Relaxed structures: Li2TlAsI6

In Li2TlAsI6, every Tl atom was replaced by K, Ag, In or Cs. Each began in the structure of Li2TlAsI6, and the atoms and the lattice relaxed within its symmetry.

Li2TlAsI6 (R-3), relaxed in PBEsol (GPAW):
{"group": "R-3", "cell": {"a": 7.224, "c": 23.827}, "sites": [["As", "3b", 0, 0, 0.5], ["I", "18f", 0.0068, 0.3262, 0.4308], ["Li", "6c", 0, 0, 0.1661], ["Tl", "3a", 0, 0, 0]]}

Li2TlAsI6 (R-3), relaxed in PBE0 (VASP):
{"group": "R-3", "cell": {"a": 7.298, "c": 24.781}, "sites": [["As", "3b", 0, 0, 0.5], ["I", "18f", 0.0036, 0.3221, 0.4337], ["Li", "6c", 0, 0, 0.1675], ["Tl", "3a", 0, 0, 0]]}

Li2KAsI6 (R-3), relaxed in PBE0 (VASP):
{"group": "R-3", "cell": {"a": 7.299, "c": 25.289}, "sites": [["As", "3b", 0, 0, 0.5], ["I", "18f", 0.0038, 0.6811, 0.4352], ["K", "3a", 0, 0, 0], ["Li", "6c", 0, 0, 0.1678]]}

Li2KAsI6 (R-3), relaxed in HSE06 (VASP):
{"group": "R-3", "cell": {"a": 7.326, "c": 25.239}, "sites": [["As", "3b", 0, 0, 0.5], ["I", "18f", 0.0036, 0.6817, 0.4351], ["K", "3a", 0, 0, 0], ["Li", "6c", 0, 0, 0.1681]]}

Li2AgAsI6 (R-3), relaxed in OFR2 (VASP):
{"group": "R-3", "cell": {"a": 7.204, "c": 20.42}, "sites": [["Ag", "3a", 0, 0, 0], ["As", "3b", 0, 0, 0.5], ["I", "18f", 0.0013, 0.6761, 0.5812], ["Li", "6c", 0, 0, 0.1657]]}

Li2AgAsI6 (R-3), relaxed in PBE0 (VASP):
{"group": "R-3", "cell": {"a": 7.269, "c": 20.925}, "sites": [["Ag", "3a", 0, 0, 0], ["As", "3b", 0, 0, 0.5], ["I", "18f", 0.0048, 0.3241, 0.5789], ["Li", "6c", 0, 0, 0.1697]]}

Li2InAsI6 (R-3), relaxed in PBE0 (VASP):
{"group": "R-3", "cell": {"a": 7.279, "c": 24.29}, "sites": [["As", "3b", 0, 0, 0.5], ["I", "18f", 0.003, 0.3218, 0.4321], ["In", "3a", 0, 0, 0], ["Li", "6c", 0, 0, 0.1677]]}

Li2InAsI6 (R-3), relaxed in HSE06 (VASP):
{"group": "R-3", "cell": {"a": 7.323, "c": 24.272}, "sites": [["As", "3b", 0, 0, 0.5], ["I", "18f", 0.0016, 0.6814, 0.4321], ["In", "3a", 0, 0, 0], ["Li", "6c", 0, 0, 0.1683]]}

Li2CsAsI6 (R-3), relaxed in r2SCAN (GPAW):
{"group": "R-3", "cell": {"a": 7.386, "c": 27.62}, "sites": [["As", "3b", 0, 0, 0.5], ["Cs", "3a", 0, 0, 0], ["I", "18f", 0.0054, 0.6822, 0.4401], ["Li", "6c", 0, 0, 0.167]]}

Li2CsAsI6 (R-3), relaxed in PBE0 (VASP):
{"group": "R-3", "cell": {"a": 7.312, "c": 27.662}, "sites": [["As", "3b", 0, 0, 0.5], ["Cs", "3a", 0, 0, 0], ["I", "18f", 0.0049, 0.323, 0.4408], ["Li", "6c", 0, 0, 0.167]]}

Li2CsAsI6 (R-3), relaxed in HSE06 (VASP):
{"group": "R-3", "cell": {"a": 7.346, "c": 27.604}, "sites": [["As", "3b", 0, 0, 0.5], ["Cs", "3a", 0, 0, 0], ["I", "18f", 0.0048, 0.322, 0.4408], ["Li", "6c", 0, 0, 0.1673]]}
